Relaxed structures: VPd9Zn2

One point defect at a time was put into VPd9Zn2: Zn vacancy; Pd vacancy (site 3 of 4). The perfect cell has 48 atoms. Its lattice was held, and the atoms relaxed.

A neutral Zn vacancy in VPd9Zn2 (P4/mmm), 48-atom cell, relaxed in r2SCAN:
{"group": "I4mm", "cell": {"a": 7.716, "c": 23.3}, "sites": [["Pd", "8c", 0.2484, 0.2484, 0.3349], ["Pd", "8c", 0.2487, 0.2487, 0.0003], ["Pd", "8c", 0.2488, 0.2488, 0.6647], ["Pd", "8d", 0, 0.2487, 0.2491], ["Pd", "8d", 0, 0.2498, 0.4202], ["Pd", "8d", 0, 0.25, 0.9192], ["Pd", "8d", 0, 0.2503, 0.5805], ["Pd", "8d", 0, 0.2503, 0.0811], ["Pd", "8d", 0, 0.251, 0.7499], ["V", "2a", 0, 0, 0.0009], ["V", "2a", 0, 0, 0.5], ["V", "4b", 0, 0.5, 0.0003], ["Zn", "2a", 0, 0, 0.3318], ["Zn", "2a", 0, 0, 0.6679], ["Zn", "2a", 0, 0, 0.8316], ["Zn", "4b", 0, 0.5, 0.168], ["Zn", "4b", 0, 0.5, 0.3315]]}

A neutral Zn vacancy in VPd9Zn2 (P4/mmm), 48-atom cell, relaxed in PBEsol:
{"group": "I4mm", "cell": {"a": 7.664, "c": 23.125}, "sites": [["Pd", "8c", 0.249, 0.249, 0.3347], ["Pd", "8c", 0.2495, 0.2495, 0.0004], ["Pd", "8c", 0.2499, 0.2499, 0.665], ["Pd", "8d", 0, 0.2485, 0.2492], ["Pd", "8d", 0, 0.2499, 0.4197], ["Pd", "8d", 0, 0.2499, 0.0813], ["Pd", "8d", 0, 0.25, 0.9193], ["Pd", "8d", 0, 0.2504, 0.581], ["Pd", "8d", 0, 0.2511, 0.7496], ["V", "2a", 0, 0, 0.0008], ["V", "2a", 0, 0, 0.5], ["V", "4b", 0, 0.5, 0.0004], ["Zn", "2a", 0, 0, 0.3318], ["Zn", "2a", 0, 0, 0.6677], ["Zn", "2a", 0, 0, 0.8317], ["Zn", "4b", 0, 0.5, 0.1678], ["Zn", "4b", 0, 0.5, 0.3317]]}

A neutral Pd vacancy (site 3 of 4) in VPd9Zn2 (P4/mmm), 48-atom cell, relaxed in r2SCAN:
{"group": "I4mm", "cell": {"a": 7.716, "c": 23.3}, "sites": [["Pd", "2a", 0, 0, 0.0851], ["Pd", "2a", 0, 0, 0.2509], ["Pd", "2a", 0, 0, 0.5847], ["Pd", "2a", 0, 0, 0.7501], ["Pd", "2a", 0, 0, 0.9151], ["Pd", "4b", 0, 0.5, 0.0847], ["Pd", "4b", 0, 0.5, 0.2508], ["Pd", "4b", 0, 0.5, 0.4145], ["Pd", "8d", 0, 0.2464, 0.4974], ["Pd", "8d", 0, 0.2473, 0.3325], ["Pd", "8d", 0, 0.2501, 0.1697], ["Pd", "8d", 0, 0.2502, 0.831], ["Pd", "8d", 0, 0.2506, 0.6699], ["Pd", "8d", 0, 0.2512, 0.9997], ["V", "8c", 0.2495, 0.2495, 0.2507], ["Zn", "8c", 0.249, 0.249, 0.4178], ["Zn", "8c", 0.2491, 0.2491, 0.5811]]}

A neutral Pd vacancy (site 3 of 4) in VPd9Zn2 (P4/mmm), 48-atom cell, relaxed in PBEsol:
{"group": "I4mm", "cell": {"a": 7.664, "c": 23.125}, "sites": [["Pd", "2a", 0, 0, 0.0847], ["Pd", "2a", 0, 0, 0.2509], ["Pd", "2a", 0, 0, 0.5845], ["Pd", "2a", 0, 0, 0.7501], ["Pd", "2a", 0, 0, 0.9153], ["Pd", "4b", 0, 0.5, 0.0845], ["Pd", "4b", 0, 0.5, 0.2507], ["Pd", "4b", 0, 0.5, 0.4149], ["Pd", "8d", 0, 0.2466, 0.4978], ["Pd", "8d", 0, 0.2476, 0.3325], ["Pd", "8d", 0, 0.25, 0.1695], ["Pd", "8d", 0, 0.2503, 0.8312], ["Pd", "8d", 0, 0.2505, 0.6697], ["Pd", "8d", 0, 0.2511, 0.9996], ["V", "8c", 0.2494, 0.2494, 0.2507], ["Zn", "8c", 0.2483, 0.2483, 0.4177], ["Zn", "8c", 0.2493, 0.2493, 0.5813]]}
